SrCa2Cd3Se6 (C2)

This crystal was built from SrCa5Se6 (C2/m) by replacing 60% of the Ca by Cd in an ordered pattern.

We optimised the atoms and lattice with plane-wave r2SCAN in our DFT code, keeping the symmetry. We then ran the hybrid HSE06 (our DFT code) on the result. For comparison we relaxed it with PBEsol (our DFT code) and the machine-learned potential PET-OMat-S+D3(BJ).

Computing times, on virtual CPUs of a shared AMD EPYC server
Method | k-points | One run
r2SCAN (our DFT code) | 4×4×4 | 2.3 min on 1 CPU
PBEsol (our DFT code) | 4×4×4 | 1.7 min on 1 CPU
mBJ (VASP) | 4×4×4 | not given
MS-B86bl (VASP) | 4×4×4 | not given
HSE06 (our DFT code) | 2×2×2 | 67 s on 1 CPU
N12-SX (VASP) | 2×2×2 | not given
PET-OMat-S+D3(BJ) | n/a | under 1 s on 1 CPU
One run is the wall time to compute the 12-atom cell from scratch, at fixed geometry with those k-points, plus any analysis of its bands, orbitals and charges, which differs between methods.

The crystal is monoclinic (C2). Its primitive cell in extended XYZ format, in Å:
12
Lattice="3.5641 -6.2983 0.0295 3.5641 6.2983 0.0295 -2.3219 0 6.767" pbc="T T T"
Cd 2.403 -0.022 3.413
Cd 3.564 -2.152 0.029
Cd 2.403 -4.193 3.413
Ca 3.564 2.097 0.029
Ca 2.403 4.22 3.413
Se 0.166 0.015 4.994
Se 4.64 0.015 1.832
Se 3.478 -2.157 5.11
Se 1.173 2.162 1.772
Se 1.328 -2.157 1.716
Se 3.633 2.162 5.054
Sr 3.564 -6.289 0.029

Sr has 6 Se at 3.02 to 3.07 Å; Ca has 6 Se at 2.91 to 3.00 Å; Cd has 6 Se at 2.74 to 3.02 Å.

At 0 K, r2SCAN finds no imaginary vibration at the zone centre.

Property | r2SCAN | HSE06 | PBEsol | PET-OMat-S+D3(BJ)
Band gap (eV) | 1.78 | 2.09 | 1.21 | n/a
Formation energy (eV/atom) | −1.470 | n/a | −1.235 | −1.268
Volume per atom (Å³) | 25.39 | n/a | 24.58 | 24.87
Mean static permittivity | n/a | n/a | 32.9 | n/a
Bulk modulus (GPa) | n/a | n/a | 57 | 56
Harmonic-mean electron mass (m_e) | 0.178 | n/a | 0.140 | n/a

In r2SCAN the gap is indirect; the valence edge is mainly Se p; the conduction edge is mainly Cd s and Se s.